Relaxed structures: WCo3Al2

In WCo3Al2, a fraction x of the Al atoms was replaced by Cu. Every composition used one cell of 12 atoms with 4 of these sites, and the atoms and the lattice relaxed.

WCo3Al2 (P4/mmm), relaxed in HSE12s:
{"group": "P4/mmm", "cell": {"a": 2.714, "c": 9.308}, "sites": [["Al", "2g", 0, 0, 0.3452], ["Co", "1d", 0.5, 0.5, 0.5], ["Co", "2h", 0.5, 0.5, 0.1929], ["W", "1a", 0, 0, 0]]}

W2Co6Al3Cu (I4mm), relaxed in r2SCAN:
{"group": "I4mm", "cell": {"a": 3.855, "c": 18.878}, "sites": [["Al", "2a", 0, 0, 0.3267], ["Al", "2a", 0, 0, 0.6724], ["Al", "2a", 0, 0, 0.8278], ["Co", "4b", 0, 0.5, 0.0915], ["Co", "4b", 0, 0.5, 0.2517], ["Co", "4b", 0, 0.5, 0.4069], ["Cu", "2a", 0, 0, 0.172], ["W", "2a", 0, 0, 0.0006], ["W", "2a", 0, 0, 0.5004]]}

W2Co6Al3Cu (I4mm), relaxed in HSE06:
{"group": "I4mm", "cell": {"a": 3.834, "c": 18.891}, "sites": [["Al", "2a", 0, 0, 0.3267], ["Al", "2a", 0, 0, 0.6722], ["Al", "2a", 0, 0, 0.8282], ["Co", "4b", 0, 0.5, 0.0915], ["Co", "4b", 0, 0.5, 0.2532], ["Co", "4b", 0, 0.5, 0.4053], ["Cu", "2a", 0, 0, 0.1723], ["W", "2a", 0, 0, 0.0007], ["W", "2a", 0, 0, 0.4999]]}

W2Co6Al3Cu (I4mm), relaxed in HSE12s:
{"group": "I4mm", "cell": {"a": 3.824, "c": 18.829}, "sites": [["Al", "2a", 0, 0, 0.3271], ["Al", "2a", 0, 0, 0.6716], ["Al", "2a", 0, 0, 0.8285], ["Co", "4b", 0, 0.5, 0.0918], ["Co", "4b", 0, 0.5, 0.254], ["Co", "4b", 0, 0.5, 0.4042], ["Cu", "2a", 0, 0, 0.1725], ["W", "2a", 0, 0, 0.0006], ["W", "2a", 0, 0, 0.4998]]}

WCo3AlCu (I4/mmm), spin-polarized, relaxed in r2SCAN (doubtful):
{"group": "I4/mmm", "cell": {"a": 3.785, "c": 19.983}, "sites": [["Al", "4e", 0, 0, 0.3351], ["Co", "4d", 0, 0.5, 0.25], ["Co", "8g", 0, 0.5, 0.0876], ["Cu", "4e", 0, 0, 0.1686], ["W", "2a", 0, 0, 0], ["W", "2b", 0, 0, 0.5]]}

WCo3AlCu (I4/mmm), spin-polarized, relaxed in HSE06 (doubtful):
{"group": "I4/mmm", "cell": {"a": 4.046, "c": 19.065}, "sites": [["Al", "4e", 0, 0, 0.3365], ["Co", "4d", 0, 0.5, 0.25], ["Co", "8g", 0, 0.5, 0.0844], ["Cu", "4e", 0, 0, 0.1655], ["W", "2a", 0, 0, 0], ["W", "2b", 0, 0, 0.5]]}

W2Co6AlCu3 (I4mm), spin-polarized, relaxed in r2SCAN (doubtful):
{"group": "I4mm", "cell": {"a": 3.727, "c": 20.858}, "sites": [["Al", "2a", 0, 0, 0.3347], ["Co", "4b", 0, 0.5, 0.0885], ["Co", "4b", 0, 0.5, 0.2507], ["Co", "4b", 0, 0.5, 0.4116], ["Cu", "2a", 0, 0, 0.1701], ["Cu", "2a", 0, 0, 0.6704], ["Cu", "2a", 0, 0, 0.8311], ["W", "2a", 0, 0, 0.4961], ["W", "2a", 0, 0, 0.996]]}

WCo3Cu2 (P4/mmm), spin-polarized, relaxed in PBEsol:
{"group": "P4/mmm", "cell": {"a": 2.632, "c": 9.992}, "sites": [["Co", "1d", 0.5, 0.5, 0.5], ["Co", "2h", 0.5, 0.5, 0.1764], ["Cu", "2g", 0, 0, 0.3392], ["W", "1a", 0, 0, 0]]}

WCo3Cu2 (P4/mmm), spin-polarized, relaxed in r2SCAN (doubtful):
{"group": "P4/mmm", "cell": {"a": 2.57, "c": 11.016}, "sites": [["Co", "1d", 0.5, 0.5, 0.5], ["Co", "2h", 0.5, 0.5, 0.1806], ["Cu", "2g", 0, 0, 0.3391], ["W", "1a", 0, 0, 0]]}
